Hexagonal WZr3Te8 from first principles

This crystal was built from WMo3Te8 (P-6m2; itself made from MoTe2 by substitution) by replacing Mo by Zr.

Method
rVV10: plane-wave DFT (our DFT code), gave the structure
r2SCAN: meta-GGA DFT (VASP), at the rVV10 geometry

Computing times, on virtual CPUs of a shared Intel Xeon (Granite Rapids) server
Method | k-points | One run
rVV10 (our DFT code) | 10×10×1 | 4.3 min on 1 CPU
r2SCAN (VASP) | 10×10×1 | not given
One run is the wall time to compute the 12-atom cell from scratch, at fixed geometry with those k-points, plus any analysis of its bands, orbitals and charges, which differs between methods.

The density of states is a broadened average over interpolated bands, and can be 20% or more from the value at the Fermi level itself. The geometry comes from the rVV10 functional, which tends to make lattice constants too large, by up to about 3%.

Properties
Property | Method and value
Formation energy (eV/atom) | rVV10 gives −0.504
Volume per atom (Å³) | rVV10 gives 30.42
Bulk modulus (GPa) | rVV10 gives 34
Density of states within 0.4 eV of E_F (states/eV per atom) | rVV10 gives 0.44, r2SCAN gives 0.30
Shear modulus (GPa) | rVV10 gives 14
Highest phonon at Γ (cm⁻¹) | rVV10 gives 219

It has no band gap in rVV10, and the states at the Fermi level are mainly Zr d and Te p.

Stability
At 0 K, rVV10 finds no imaginary vibration at the zone centre.

Structure
The crystal is hexagonal (P-6m2). Its primitive cell in extended XYZ format, in Å:
12
Lattice="3.8713 0 0 -1.9357 3.3527 0 0 0 28.1283" pbc="T T T"
Zr 0 0 0
Zr 0 2.235 7.117
Zr 0 2.235 21.011
Te 0 0 5.225
Te 0 2.235 26.23
Te 0 2.235 1.898
Te 0 0 9.021
Te 0 0 19.107
Te 0 2.235 12.332
Te 0 2.235 15.796
Te 0 0 22.903
W 0 0 14.064